Relaxed structures from a DFT study of interstitial Cl in RuSi (P213)

They can include metastable forms and reference structures, such as a clean host or a free molecule. Learned potentials proposed many of the starting structures, and made any amorphous part.

A periodic cell (ClRu36Si36, net moment 1 μB), relaxed in DD-RSH-CAM:
73
Lattice="0 -4.7051 -9.4102 -9.4102 0 4.7051 -4.7051 9.4102 0" pbc="T T T"
Ru -5.332 2.894 -7.634
Si -2.914 -2.753 -7.427
Si -5.137 -4.293 -6.664
Si -5.159 0.437 -6.667
Si -5.198 5.064 -6.654
Ru -7.651 -0.582 -6.459
Ru -2.983 -0.501 -6.509
Ru -7.645 4.176 -6.472
Ru -6.521 -2.941 -5.319
Ru -11.218 1.795 -5.311
Ru -6.521 1.803 -5.288
Ru -1.819 -2.866 -5.248
Si -9.098 -1.994 -5.205
Si -4.303 -1.918 -5.152
Si -8.991 2.75 -5.114
Si -4.345 2.788 -5.138
Si -11.397 4.088 -4.491
Si -11.441 -0.358 -4.399
Si -6.641 -0.353 -4.282
Si -1.995 -0.393 -4.311
Si -6.686 4.349 -4.289
Ru -8.922 -4.286 -4.236
Ru -4.152 0.62 -4.16
Ru -4.148 5.348 -4.198
Ru -8.854 0.591 -4.132
Ru -8.913 5.281 -4.104
Ru -10.272 -1.774 -3.089
Si -11.451 5.981 -3.077
Ru -5.213 -1.72 -2.975
Ru -5.292 2.965 -2.958
Ru -9.997 2.895 -2.934
Ru -5.343 7.647 -2.873
Si -12.2 1.914 -2.772
Si -7.447 1.937 -2.766
Si -2.789 1.995 -2.841
Si -7.523 6.67 -2.774
Cl -8.287 -2.187 -2.415
Si -9.874 0.381 -1.974
Si -5.139 5.16 -1.981
Si -5.092 0.507 -1.942
Ru -2.949 4.199 -1.857
Ru -2.96 -0.554 -1.796
Ru -12.335 4.107 -1.823
Ru -7.594 4.147 -1.801
Si -9.72 4.977 -1.782
Ru -7.39 -0.387 -1.715
Ru -1.875 1.772 -0.7
Ru -11.194 1.793 -0.582
Ru -11.097 6.465 -0.577
Ru -6.534 6.504 -0.581
Ru -6.468 1.903 -0.539
Si -8.981 2.746 -0.424
Si -4.281 2.807 -0.415
Si -8.965 7.474 -0.407
Si -4.357 7.508 -0.448
Si -9.048 -1.814 -0.233
Si -11.382 4.285 0.39
Si -6.625 4.314 0.405
Si -6.662 9.025 0.377
Si -6.578 -0.317 0.469
Ru -8.875 0.559 0.54
Ru -4.18 5.315 0.515
Ru -4.158 0.579 0.553
Ru -8.812 5.248 0.58
Ru -9.981 2.927 1.749
Ru -5.279 2.943 1.805
Ru -9.937 7.602 1.775
Si -7.489 1.969 1.885
Si -12.146 6.64 1.884
Si -7.504 6.673 1.939
Si -9.854 0.412 2.749
Si -9.82 5.107 2.762
Ru -12.341 8.818 2.795

A periodic cell (ClRu36Si36, charge -1), relaxed in DD-RSH-CAM:
73
Lattice="0 -4.7051 -9.4102 -9.4102 0 4.7051 -4.7051 9.4102 0" pbc="T T T"
Ru -5.261 2.922 -7.621
Si -2.753 -2.768 -7.508
Si -5.146 -4.343 -6.743
Si -5.125 0.436 -6.656
Si -5.143 5.12 -6.653
Ru -2.782 -0.403 -6.629
Ru -7.587 -0.509 -6.466
Ru -7.639 4.151 -6.542
Ru -6.793 -3.131 -5.65
Si -4.033 -1.708 -5.355
Ru -1.83 -2.864 -5.289
Ru -11.204 1.761 -5.299
Ru -6.464 1.822 -5.279
Si -8.988 -1.956 -5.149
Si -9.005 2.786 -5.122
Si -4.247 2.753 -5.123
Si -11.492 4.154 -4.367
Si -6.411 4.186 -4.426
Si -11.339 -0.406 -4.337
Si -1.919 -0.398 -4.286
Si -6.673 -0.312 -4.258
Cl -5.215 -2.889 -4.19
Ru -4.137 0.52 -4.203
Ru -4.159 5.233 -4.169
Ru -8.874 -4.147 -4.137
Ru -8.839 0.606 -4.15
Ru -8.443 4.949 -3.942
Ru -9.989 -1.786 -2.964
Ru -5.22 2.839 -2.862
Ru -10.001 2.907 -2.914
Ru -5.305 7.56 -2.929
Si -2.77 1.931 -2.773
Si -12.201 1.984 -2.785
Si -7.465 1.932 -2.714
Si -7.416 6.585 -2.691
Si -7.616 -2.7 -2.638
Ru -5.474 -1.424 -2.62
Si -9.857 0.462 -1.971
Si -5.137 5.082 -1.935
Ru -2.867 -0.599 -1.803
Si -4.99 0.6 -1.822
Ru -2.923 4.136 -1.78
Ru -12.328 4.166 -1.804
Si -9.755 4.991 -1.794
Ru -7.774 -0.529 -1.687
Ru -7.578 4.038 -1.63
Ru -11.213 1.832 -0.559
Ru -1.779 1.789 -0.584
Ru -6.512 1.777 -0.465
Ru -11.206 6.466 -0.544
Ru -6.494 6.483 -0.518
Si -9.05 -1.942 -0.377
Si -9.027 2.733 -0.389
Si -4.283 2.787 -0.376
Si -4.342 7.438 -0.424
Si -9.005 7.467 -0.415
Si -6.711 -0.434 0.446
Si -11.36 4.28 0.412
Si -6.623 8.987 0.385
Ru -4.104 0.564 0.538
Si -6.609 4.308 0.5
Ru -8.943 0.548 0.583
Ru -8.84 5.267 0.599
Ru -4.146 5.29 0.551
Si -7.583 2.06 1.744
Ru -9.991 2.932 1.79
Ru -9.975 7.601 1.761
Ru -5.177 2.89 1.85
Si -12.162 6.577 1.906
Si -7.472 6.673 1.931
Si -9.842 0.372 2.777
Si -9.792 5.126 2.776
Ru -12.429 8.692 2.867

A periodic cell (ClRu36Si36, net moment 1 μB), relaxed in DD-RSH-CAM:
73
Lattice="0 -4.7051 -9.4102 -9.4102 0 4.7051 -4.7051 9.4102 0" pbc="T T T"
Ru -5.267 2.919 -7.618
Si -2.756 -2.78 -7.512
Si -5.156 -4.339 -6.737
Si -5.131 0.439 -6.661
Si -5.151 5.116 -6.654
Ru -2.773 -0.396 -6.646
Ru -7.59 -0.519 -6.464
Ru -7.645 4.155 -6.542
Ru -6.786 -3.108 -5.602
Si -4.018 -1.685 -5.38
Ru -1.83 -2.864 -5.284
Ru -11.201 1.764 -5.293
Ru -6.473 1.821 -5.276
Si -9.001 -1.953 -5.143
Si -9.008 2.788 -5.117
Si -4.252 2.751 -5.129
Si -11.49 4.164 -4.355
Si -6.413 4.192 -4.437
Si -11.339 -0.407 -4.34
Si -1.92 -0.399 -4.286
Si -6.672 -0.315 -4.26
Cl -5.175 -2.853 -4.195
Ru -4.148 0.518 -4.204
Ru -4.159 5.235 -4.164
Ru -8.892 -4.156 -4.147
Ru -8.841 0.605 -4.138
Ru -8.447 4.954 -3.937
Ru -9.988 -1.796 -2.961
Ru -10.002 2.911 -2.91
Ru -5.222 2.853 -2.87
Ru -5.298 7.567 -2.926
Si -2.763 1.935 -2.782
Si -12.2 1.986 -2.789
Si -7.467 1.948 -2.729
Si -7.406 6.585 -2.689
Si -7.64 -2.742 -2.636
Ru -5.483 -1.449 -2.587
Si -9.854 0.461 -1.962
Si -4.969 0.619 -1.851
Si -5.134 5.087 -1.932
Ru -2.873 -0.604 -1.805
Ru -2.92 4.136 -1.784
Ru -12.331 4.166 -1.804
Si -9.763 4.993 -1.786
Ru -7.762 -0.548 -1.718
Ru -7.579 4.042 -1.627
Ru -11.212 1.83 -0.555
Ru -1.788 1.789 -0.589
Ru -6.504 1.76 -0.495
Ru -11.208 6.467 -0.537
Ru -6.494 6.484 -0.516
Si -9.049 -1.94 -0.379
Si -9.023 2.731 -0.388
Si -4.282 2.788 -0.377
Si -4.34 7.443 -0.422
Si -8.987 7.454 -0.394
Si -6.704 -0.44 0.433
Si -11.361 4.277 0.414
Si -6.629 8.984 0.383
Ru -4.117 0.555 0.534
Si -6.609 4.309 0.5
Ru -4.148 5.292 0.547
Ru -8.927 0.544 0.574
Ru -8.839 5.263 0.605
Si -7.565 2.041 1.753
Ru -9.988 2.927 1.791
Ru -5.186 2.886 1.843
Ru -9.986 7.602 1.769
Si -12.171 6.581 1.917
Si -7.476 6.671 1.936
Si -9.845 0.376 2.77
Si -9.794 5.125 2.779
Ru -12.419 8.709 2.876
